Relaxed structures: HgAsSb

Biaxial strain was applied to HgAsSb in the (0001) plane. Positive strain is tensile. The atoms and the rest of the lattice relaxed, so that the only stress is the imposed one.

HgAsSb (P3m1), relaxed in r2SCAN (our DFT code):
{"group": "P3m1", "cell": {"a": 4.033, "c": 5.775}, "sites": [["As", "1c", "2/3", "1/3", 0.3775], ["Hg", "1b", "1/3", "2/3", 0.0172], ["Sb", "1a", 0, 0, 0.6275]]}

HgAsSb (P3m1), relaxed in PBEsol (GPAW):
{"group": "P3m1", "cell": {"a": 4.009, "c": 5.352}, "sites": [["As", "1c", "2/3", "1/3", 0.3594], ["Hg", "1b", "1/3", "2/3", 0.0211], ["Sb", "1a", 0, 0, 0.6418]]}

HgAsSb (P3m1), relaxed in LDA (VASP) (doubtful: it relaxed to a cell whose proportions differ from the given one's by over 8%):
{"group": "P3m1", "cell": {"a": 3.992, "c": 5.233}, "sites": [["As", "1c", "2/3", "1/3", 0.3536], ["Hg", "1b", "1/3", "2/3", 0.0215], ["Sb", "1a", 0, 0, 0.6471]]}

HgAsSb (P3m1), relaxed in mBEEF (VASP):
{"group": "P3m1", "cell": {"a": 4.008, "c": 5.56}, "sites": [["As", "1c", "2/3", "1/3", 0.3706], ["Hg", "1b", "1/3", "2/3", 0.0173], ["Sb", "1a", 0, 0, 0.6343]]}

HgAsSb (P3m1), relaxed in MS2 (GPAW):
{"group": "P3m1", "cell": {"a": 3.911, "c": 5.516}, "sites": [["As", "1c", "2/3", "1/3", 0.3579], ["Hg", "1b", "1/3", "2/3", 0.0213], ["Sb", "1a", 0, 0, 0.643]]}

HgAsSb (P3m1), relaxed in HSE06 (VASP):
{"group": "P3m1", "cell": {"a": 3.982, "c": 5.77}, "sites": [["As", "1c", "2/3", "1/3", 0.3738], ["Hg", "1b", "1/3", "2/3", 0.0194], ["Sb", "1a", 0, 0, 0.6291]]}

HgAsSb (P3m1), -1% biaxial strain in the (0001) plane, relaxed in r2SCAN (our DFT code):
{"group": "P3m1", "cell": {"a": 4.006, "c": 5.847}, "sites": [["As", "1c", "2/3", "1/3", 0.3782], ["Hg", "1b", "1/3", "2/3", 0.017], ["Sb", "1a", 0, 0, 0.627]]}

HgAsSb (P3m1), -1% biaxial strain in the (0001) plane, relaxed in PBEsol (GPAW):
{"group": "P3m1", "cell": {"a": 3.967, "c": 5.429}, "sites": [["As", "1c", "2/3", "1/3", 0.3595], ["Hg", "1b", "1/3", "2/3", 0.021], ["Sb", "1a", 0, 0, 0.6417]]}

HgAsSb (P3m1), -1% biaxial strain in the (0001) plane, relaxed in LDA (VASP) (doubtful: it relaxed to a cell whose proportions differ from the given one's by over 8%):
{"group": "P3m1", "cell": {"a": 3.952, "c": 5.304}, "sites": [["As", "1c", "2/3", "1/3", 0.3538], ["Hg", "1b", "1/3", "2/3", 0.0214], ["Sb", "1a", 0, 0, 0.647]]}

HgAsSb (P3m1), -1% biaxial strain in the (0001) plane, relaxed in mBEEF (VASP):
{"group": "P3m1", "cell": {"a": 3.968, "c": 5.635}, "sites": [["As", "1c", "2/3", "1/3", 0.3713], ["Hg", "1b", "1/3", "2/3", 0.0174], ["Sb", "1a", 0, 0, 0.6335]]}

HgAsSb (P3m1), -1% biaxial strain in the (0001) plane, relaxed in HSE06 (VASP):
{"group": "P3m1", "cell": {"a": 3.937, "c": 5.87}, "sites": [["As", "1c", "2/3", "1/3", 0.3751], ["Hg", "1b", "1/3", "2/3", 0.019], ["Sb", "1a", 0, 0, 0.6281]]}

HgAsSb (P3m1), +1% biaxial strain in the (0001) plane, relaxed in r2SCAN (our DFT code):
{"group": "P3m1", "cell": {"a": 4.087, "c": 5.668}, "sites": [["As", "1c", "2/3", "1/3", 0.3779], ["Hg", "1b", "1/3", "2/3", 0.0171], ["Sb", "1a", 0, 0, 0.6273]]}

HgAsSb (P3m1), +1% biaxial strain in the (0001) plane, relaxed in PBEsol (GPAW):
{"group": "P3m1", "cell": {"a": 4.047, "c": 5.298}, "sites": [["As", "1c", "2/3", "1/3", 0.3596], ["Hg", "1b", "1/3", "2/3", 0.0211], ["Sb", "1a", 0, 0, 0.6414]]}

HgAsSb (P3m1), +1% biaxial strain in the (0001) plane, relaxed in LDA (VASP) (doubtful: it relaxed to a cell whose proportions differ from the given one's by over 8%):
{"group": "P3m1", "cell": {"a": 4.032, "c": 5.174}, "sites": [["As", "1c", "2/3", "1/3", 0.3533], ["Hg", "1b", "1/3", "2/3", 0.0215], ["Sb", "1a", 0, 0, 0.6474]]}

HgAsSb (P3m1), +1% biaxial strain in the (0001) plane, relaxed in mBEEF (VASP):
{"group": "P3m1", "cell": {"a": 4.048, "c": 5.525}, "sites": [["As", "1c", "2/3", "1/3", 0.373], ["Hg", "1b", "1/3", "2/3", 0.0165], ["Sb", "1a", 0, 0, 0.6326]]}

HgAsSb (P3m1), +1% biaxial strain in the (0001) plane, relaxed in HSE06 (VASP):
{"group": "P3m1", "cell": {"a": 4.017, "c": 5.699}, "sites": [["As", "1c", "2/3", "1/3", 0.373], ["Hg", "1b", "1/3", "2/3", 0.0195], ["Sb", "1a", 0, 0, 0.6297]]}

HgAsSb (P3m1), +2% biaxial strain in the (0001) plane, relaxed in r2SCAN (our DFT code):
{"group": "P3m1", "cell": {"a": 4.127, "c": 5.555}, "sites": [["As", "1c", "2/3", "1/3", 0.3777], ["Hg", "1b", "1/3", "2/3", 0.0169], ["Sb", "1a", 0, 0, 0.6275]]}

HgAsSb (P3m1), +2% biaxial strain in the (0001) plane, relaxed in PBEsol (GPAW):
{"group": "P3m1", "cell": {"a": 4.087, "c": 5.216}, "sites": [["As", "1c", "2/3", "1/3", 0.3586], ["Hg", "1b", "1/3", "2/3", 0.0214], ["Sb", "1a", 0, 0, 0.6423]]}

HgAsSb (P3m1), +2% biaxial strain in the (0001) plane, relaxed in LDA (VASP):
{"group": "P3m1", "cell": {"a": 4.072, "c": 5.104}, "sites": [["As", "1c", "2/3", "1/3", 0.3536], ["Hg", "1b", "1/3", "2/3", 0.0216], ["Sb", "1a", 0, 0, 0.647]]}

HgAsSb (P3m1), +2% biaxial strain in the (0001) plane, relaxed in mBEEF (VASP):
{"group": "P3m1", "cell": {"a": 4.088, "c": 5.489}, "sites": [["As", "1c", "2/3", "1/3", 0.3751], ["Hg", "1b", "1/3", "2/3", 0.0159], ["Sb", "1a", 0, 0, 0.6312]]}

HgAsSb (P3m1), +2% biaxial strain in the (0001) plane, relaxed in MS2 (GPAW):
{"group": "P3m1", "cell": {"a": 3.989, "c": 5.334}, "sites": [["As", "1c", "2/3", "1/3", 0.3575], ["Hg", "1b", "1/3", "2/3", 0.0206], ["Sb", "1a", 0, 0, 0.644]]}

HgAsSb (P3m1), +2% biaxial strain in the (0001) plane, relaxed in HSE06 (VASP):
{"group": "P3m1", "cell": {"a": 4.057, "c": 5.846}, "sites": [["As", "1c", "2/3", "1/3", 0.3826], ["Hg", "1b", "1/3", "2/3", 0.0181], ["Sb", "1a", 0, 0, 0.6215]]}

HgAsSb (P3m1), +2% biaxial strain in the (0001) plane, other dimensions held, relaxed in r2SCAN (our DFT code) (doubtful):
{"group": "P3m1", "cell": {"a": 4.127, "c": 5.789}, "sites": [["As", "1c", "2/3", "1/3", 0.3836], ["Hg", "1b", "1/3", "2/3", 0.0163], ["Sb", "1a", 0, 0, 0.6223]]}

HgAsSb (P3m1), +2% biaxial strain in the (0001) plane, other dimensions held, relaxed in PBEsol (GPAW):
{"group": "P3m1", "cell": {"a": 4.087, "c": 5.371}, "sites": [["As", "1c", "2/3", "1/3", 0.3633], ["Hg", "1b", "1/3", "2/3", 0.021], ["Sb", "1a", 0, 0, 0.6379]]}

HgAsSb (P3m1), +2% biaxial strain in the (0001) plane, other dimensions held, relaxed in LDA (VASP) (doubtful: it relaxed to a cell whose proportions differ from the given one's by over 8%):
{"group": "P3m1", "cell": {"a": 4.072, "c": 5.234}, "sites": [["As", "1c", "2/3", "1/3", 0.3583], ["Hg", "1b", "1/3", "2/3", 0.0211], ["Sb", "1a", 0, 0, 0.6428]]}

HgAsSb (P3m1), +2% biaxial strain in the (0001) plane, other dimensions held, relaxed in mBEEF (VASP):
{"group": "P3m1", "cell": {"a": 4.088, "c": 5.555}, "sites": [["As", "1c", "2/3", "1/3", 0.3771], ["Hg", "1b", "1/3", "2/3", 0.0154], ["Sb", "1a", 0, 0, 0.6297]]}

HgAsSb (P3m1), +2% biaxial strain in the (0001) plane, other dimensions held, relaxed in HSE06 (VASP) (doubtful: a control may not isolate what it is meant to, or may not be quite as described):
{"group": "P3m1", "cell": {"a": 4.057, "c": 5.827}, "sites": [["As", "1c", "2/3", "1/3", 0.3823], ["Hg", "1b", "1/3", "2/3", 0.0181], ["Sb", "1a", 0, 0, 0.6218]]}
